Crystal record: Sr2ZrMnO6 (P4/mmm)

Sr2ZrMnO6 was built from Sr2ZrVO6 (P4/mmm; itself made from SrVO3 by substitution) by replacing V by Mn.

Method
PBE: plane-wave DFT, gave the structure
PET-OMat-S: machine-learned potential, relaxed for itself
r2SCAN: meta-GGA DFT, at the PBE geometry

Computing times, on virtual CPUs of a shared Intel Xeon (Granite Rapids) server
Method | k-points | One run
PBE | 6×6×9 | 81 s on 1 CPU
r2SCAN | 6×6×9 | 2.1 min on 2 CPUs
HSE06 | 4×4×5 | 2 min on 4 CPUs
PET-OMat-S | n/a | under 1 s on 1 CPU
One run is the wall time to compute the 10-atom cell from scratch, at fixed geometry with those k-points, plus any analysis of its bands, orbitals and charges, which differs between methods.

A machine-learned potential finds that this structure, once disturbed, distorts and gains at least 10 meV per atom. The formation energy's elemental references include antiferromagnetic fcc Mn. Bulk Sr2ZrMnO6 was computed with parallel spins. At its relaxed geometry under PBE, the lower of two antiparallel starts ends about 50 meV per magnetic atom lower, so the moment, gap and stability given are not the ground state's.

Properties
Property | Method and value
Band gap (eV) | PBE gives 0.00, r2SCAN gives 0.35
Formation energy (eV/atom) | PBE gives −2.746
Spin moment per atom (μB) | PBE gives 0.30, r2SCAN gives 0.30
Volume per atom (Å³) | PBE gives 12.81, PET-OMat-S gives 13.01
Bulk modulus (GPa) | PBE gives 159, PET-OMat-S gives 139
Shear modulus (GPa) | PBE gives 99, PET-OMat-S gives 95
Highest TO phonon at Γ (cm⁻¹) | PBE gives 776, PET-OMat-S gives 739

It has no band gap in PBE.

Stability
At 0 K, PBE finds it unstable in this magnetic order.

Structure
The crystal is tetragonal (P4/mmm). Its primitive cell in fractional coordinates:
a, b, c = 5.607, 5.607, 4.074 Å; α, β, γ = 90°, 90°, 90°
O 0.7616 0.7616 0.5
O 0.7616 0.2384 0.5
O 0.5 0.5 0
O 0.2384 0.2384 0.5
O 0.2384 0.7616 0.5
O 0 0 0
Mn 0 0 0.5
Sr 0 0.5 0
Sr 0.5 0 0
Zr 0.5 0.5 0.5

Zr has 6 O at 2.04 to 2.07 Å; Mn has 6 O at 1.89 to 2.04 Å.